Relaxed structures: SrZrGe2O7

In SrZrGe2O7, every Ge atom was replaced by Si or Pb. Each began in the structure of SrZrGe2O7, and the atoms and the lattice relaxed within its symmetry.

SrZrGe2O7 (C2), relaxed in vdW-DF3-opt2 (Quantum ESPRESSO):
{"group": "C2", "cell": {"a": 7.237, "b": 8.878, "c": 4.871, "beta": 99.88}, "sites": [["Ge", "4c", 0.2179, 0.2742, 0.4301], ["O", "2b", 0, 0.1935, 0.5], ["O", "4c", 0.1213, 0.7816, 0.26], ["O", "4c", 0.1789, 0.4417, 0.2336], ["O", "4c", 0.2164, 0.6289, 0.7812], ["Sr", "2a", 0, 0.0039, 0], ["Zr", "2a", 0, 0.596, 0]]}

SrZrSi2O7 (C2), relaxed in PBEsol (our DFT code):
{"group": "C2", "cell": {"a": 7.016, "b": 8.747, "c": 4.685, "beta": 100.23}, "sites": [["O", "2b", 0, 0.2091, 0.5], ["O", "4c", 0.1336, 0.7772, 0.2761], ["O", "4c", 0.177, 0.4337, 0.2445], ["O", "4c", 0.2236, 0.6392, 0.7821], ["Si", "4c", 0.2105, 0.2727, 0.4251], ["Sr", "2a", 0, 0.9958, 0], ["Zr", "2a", 0, 0.5958, 0]]}

SrZrSi2O7 (C2), relaxed in vdW-DF3-opt2 (Quantum ESPRESSO):
{"group": "C2", "cell": {"a": 7.056, "b": 8.756, "c": 4.7, "beta": 100.01}, "sites": [["O", "2b", 0, 0.2072, 0.5], ["O", "4c", 0.1351, 0.7783, 0.2739], ["O", "4c", 0.1769, 0.4335, 0.2451], ["O", "4c", 0.2217, 0.6385, 0.7781], ["Si", "4c", 0.2108, 0.2725, 0.4273], ["Sr", "2a", 0, 0.9979, 0], ["Zr", "2a", 0, 0.5955, 0]]}

SrZrPb2O7 (C2), relaxed in PBEsol (our DFT code):
{"group": "C2", "cell": {"a": 7.469, "b": 7.596, "c": 5.402, "beta": 91.18}, "sites": [["O", "2b", 0, 0.1859, 0.5], ["O", "4c", 0.0396, 0.7997, 0.2436], ["O", "4c", 0.1895, 0.5531, 0.6951], ["O", "4c", 0.1982, 0.4367, 0.1412], ["Pb", "4c", 0.2418, 0.8129, 0.52], ["Sr", "2a", 0, 0.068, 0], ["Zr", "2a", 0, 0.5878, 0]]}

SrZrPb2O7 (C2), relaxed in vdW-DF3-opt2 (Quantum ESPRESSO):
{"group": "C2", "cell": {"a": 7.523, "b": 7.615, "c": 5.429, "beta": 91.31}, "sites": [["O", "2b", 0, 0.1837, 0.5], ["O", "4c", 0.0415, 0.8006, 0.2422], ["O", "4c", 0.1878, 0.554, 0.6946], ["O", "4c", 0.1972, 0.4337, 0.1388], ["Pb", "4c", 0.2426, 0.8134, 0.5194], ["Sr", "2a", 0, 0.0711, 0], ["Zr", "2a", 0, 0.5881, 0]]}

SrZrSi2O7 (C2), held on the lattice of SrZrGe2O7, relaxed in r2SCAN (our DFT code):
{"group": "C2", "cell": {"a": 7.211, "b": 8.888, "c": 4.859, "beta": 100.1}, "sites": [["O", "2b", 0, 0.2106, 0.5], ["O", "4c", 0.1402, 0.7739, 0.2879], ["O", "4c", 0.1675, 0.4317, 0.247], ["O", "4c", 0.2254, 0.6454, 0.7889], ["Si", "4c", 0.2064, 0.2719, 0.4222], ["Sr", "2a", 0, 0.9926, 0], ["Zr", "2a", 0, 0.5973, 0]]}

SrZrSi2O7 (C2), held on the lattice of SrZrGe2O7, relaxed in PBEsol (our DFT code):
{"group": "C2", "cell": {"a": 7.187, "b": 8.88, "c": 4.859, "beta": 100.18}, "sites": [["O", "2b", 0, 0.2106, 0.5], ["O", "4c", 0.1376, 0.7738, 0.2868], ["O", "4c", 0.1684, 0.4328, 0.245], ["O", "4c", 0.2258, 0.6444, 0.7908], ["Si", "4c", 0.2074, 0.2722, 0.4216], ["Sr", "2a", 0, 0.9919, 0], ["Zr", "2a", 0, 0.5972, 0]]}

SrZrSi2O7 (C2), held on the lattice of SrZrGe2O7, relaxed in vdW-DF3-opt2 (Quantum ESPRESSO):
{"group": "C2", "cell": {"a": 7.237, "b": 8.88, "c": 4.871, "beta": 99.88}, "sites": [["O", "2b", 0, 0.2082, 0.5], ["O", "4c", 0.139, 0.7752, 0.2852], ["O", "4c", 0.168, 0.4327, 0.246], ["O", "4c", 0.2242, 0.6437, 0.7878], ["Si", "4c", 0.2075, 0.272, 0.4238], ["Sr", "2a", 0, 0.9941, 0], ["Zr", "2a", 0, 0.5968, 0]]}
